Relaxed structures: CuNbO3

In CuNbO3, one Nb atom in 8 was replaced by Ti, Zr or Mo. All runs used one cell of 40 atoms, in which the atoms and the lattice relaxed.

Ti substituting for Nb in CuNbO3 (R-3c), 1 in 8, relaxed in PBEsol (VASP):
{"group": "R-3", "cell": {"a": 10.292, "c": 14.135}, "sites": [["Cu", "6c", 0, 0, 0.2393], ["Cu", "18f", 0.0057, 0.5054, 0.7465], ["Nb", "3b", 0, 0, 0.5], ["Nb", "9d", 0, 0.5, 0.5], ["Nb", "9e", 0, 0.5, 0], ["O", "18f", 0.0004, 0.1891, 0.2503], ["O", "18f", 0.0019, 0.6889, 0.2494], ["O", "18f", 0.0207, 0.8549, 0.4163], ["O", "18f", 0.0266, 0.1671, 0.9172], ["Ti", "3a", 0, 0, 0]]}

Zr substituting for Nb in CuNbO3 (R-3c), 1 in 8, relaxed in PBEsol (VASP):
{"group": "R-3", "cell": {"a": 10.345, "c": 14.263}, "sites": [["Cu", "6c", 0, 0, 0.2449], ["Cu", "18f", 0.003, 0.5048, 0.2516], ["Nb", "3b", 0, 0, 0.5], ["Nb", "9d", 0, 0.5, 0.5], ["Nb", "9e", 0, 0.5, 0], ["O", "18f", 0.0011, 0.31, 0.7479], ["O", "18f", 0.0016, 0.1899, 0.2497], ["O", "18f", 0.0198, 0.1722, 0.9132], ["O", "18f", 0.0238, 0.857, 0.4171], ["Zr", "3a", 0, 0, 0]]}

Mo substituting for Nb in CuNbO3 (R-3c), 1 in 8, spin-polarized, relaxed in PBEsol (VASP):
{"group": "R-3", "cell": {"a": 10.275, "c": 14.246}, "sites": [["Cu", "6c", 0, 0, 0.2503], ["Cu", "18f", 0.0028, 0.5038, 0.7509], ["Mo", "3a", 0, 0, 0], ["Nb", "3b", 0, 0, 0.5], ["Nb", "9d", 0, 0.5, 0.5], ["Nb", "9e", 0, 0.5, 0], ["O", "18f", 0.0004, 0.689, 0.2495], ["O", "18f", 0.0005, 0.8103, 0.7495], ["O", "18f", 0.0223, 0.8558, 0.4167], ["O", "18f", 0.0246, 0.164, 0.9176]]}
